Relaxed structures: Ga4P2AsSb

In Ga4P2AsSb, one Sb atom in 4 was replaced by Si or Se. All runs used one cell of 32 atoms, in which the atoms and the lattice relaxed.

Si substituting for Sb in Ga4P2AsSb (P3m1), 1 in 4, spin-polarized, relaxed in PBE (VASP):
{"group": "P3m1", "cell": {"a": 8.007, "c": 13.349}, "sites": [["As", "1a", 0, 0, 0.6873], ["As", "3d", 0.0012, 0.5006, 0.686], ["Ga", "1a", 0, 0, 0.5018], ["Ga", "1a", 0, 0, 0.9998], ["Ga", "1c", "2/3", "1/3", 0.2662], ["Ga", "1c", "2/3", "1/3", 0.7492], ["Ga", "3d", 0.0011, 0.5005, 0.984], ["Ga", "3d", 0.0013, 0.5007, 0.4991], ["Ga", "3d", 0.1534, 0.3068, 0.2642], ["Ga", "3d", 0.1662, 0.3324, 0.752], ["P", "1c", "2/3", "1/3", 0.4438], ["P", "1c", "2/3", "1/3", 0.9288], ["P", "3d", 0.1648, 0.3296, 0.9314], ["P", "3d", 0.1657, 0.3314, 0.4423], ["Sb", "3d", 0.0063, 0.5031, 0.1845], ["Si", "1a", 0, 0, 0.1845]]}

Se substituting for Sb in Ga4P2AsSb (P3m1), 1 in 4, relaxed in PBE (VASP):
{"group": "P3m1", "cell": {"a": 8.1, "c": 13.304}, "sites": [["As", "1a", 0, 0, 0.6883], ["As", "3d", 0.0011, 0.5006, 0.6872], ["Ga", "1a", 0, 0, 0.5008], ["Ga", "1a", 0, 0, 0.9805], ["Ga", "1c", "2/3", "1/3", 0.2708], ["Ga", "1c", "2/3", "1/3", 0.7473], ["Ga", "3d", 0.0007, 0.5003, 0.4993], ["Ga", "3d", 0.1666, 0.3331, 0.2658], ["Ga", "3d", 0.1667, 0.3335, 0.7505], ["Ga", "3d", 0.5009, 0.0018, 0.9825], ["P", "1c", "2/3", "1/3", 0.4482], ["P", "1c", "2/3", "1/3", 0.928], ["P", "3d", 0.1658, 0.3317, 0.4447], ["P", "3d", 0.1679, 0.3358, 0.932], ["Sb", "3d", 0.5025, 0.005, 0.1842], ["Se", "1a", 0, 0, 0.1899]]}
